Relaxed structures: CrB

In CrB, one B atom in 12 was replaced by C, O or P. All runs used one cell of 24 atoms, in which the atoms and the lattice relaxed.

C substituting for B in CrB (Cmcm), 1 in 12, relaxed in PBEsol (Quantum ESPRESSO):
{"group": "Amm2", "cell": {"a": 5.767, "b": 8.688, "c": 7.749}, "sites": [["B", "2b", 0.5, 0, 0.767], ["B", "4c", 0.2486, 0, 0.8978], ["B", "4d", 0, 0.1647, 0.2683], ["B", "4e", 0.5, 0.1682, 0.2663], ["B", "8f", 0.2506, 0.1665, 0.3986], ["C", "2a", 0, 0, 0.7743], ["Cr", "2a", 0, 0, 0.48], ["Cr", "2b", 0.5, 0, 0.478], ["Cr", "4c", 0.2495, 0, 0.1875], ["Cr", "4d", 0, 0.1666, 0.9777], ["Cr", "4e", 0.5, 0.1671, 0.9779], ["Cr", "8f", 0.2418, 0.1651, 0.6888]]}

O substituting for B in CrB (Cmcm), 1 in 12, relaxed in PBEsol (Quantum ESPRESSO):
{"group": "Amm2", "cell": {"a": 5.761, "b": 8.636, "c": 7.955}, "sites": [["B", "2b", 0.5, 0, 0.7853], ["B", "4c", 0.2522, 0, 0.9168], ["B", "4d", 0, 0.1727, 0.2674], ["B", "4e", 0.5, 0.1692, 0.2712], ["B", "8f", 0.2506, 0.1698, 0.3975], ["Cr", "2a", 0, 0, 0.4527], ["Cr", "2b", 0.5, 0, 0.4785], ["Cr", "4c", 0.2522, 0, 0.1906], ["Cr", "4d", 0, 0.1666, 0.9853], ["Cr", "4e", 0.5, 0.1706, 0.9888], ["Cr", "8f", 0.2498, 0.157, 0.6948], ["O", "2a", 0, 0, 0.6736]]}

P substituting for B in CrB (Cmcm), 1 in 12, relaxed in PBEsol (Quantum ESPRESSO):
{"group": "Amm2", "cell": {"a": 5.908, "b": 8.75, "c": 7.811}, "sites": [["B", "2b", 0.5, 0, 0.7719], ["B", "4c", 0.2602, 0, 0.9077], ["B", "4d", 0, 0.1672, 0.2646], ["B", "4e", 0.5, 0.1622, 0.273], ["B", "8f", 0.2484, 0.1659, 0.3981], ["Cr", "2a", 0, 0, 0.4689], ["Cr", "2b", 0.5, 0, 0.4789], ["Cr", "4c", 0.2552, 0, 0.1889], ["Cr", "4d", 0, 0.1675, 0.9776], ["Cr", "4e", 0.5, 0.1686, 0.9799], ["Cr", "8f", 0.2706, 0.1715, 0.6882], ["P", "2a", 0, 0, 0.7514]]}
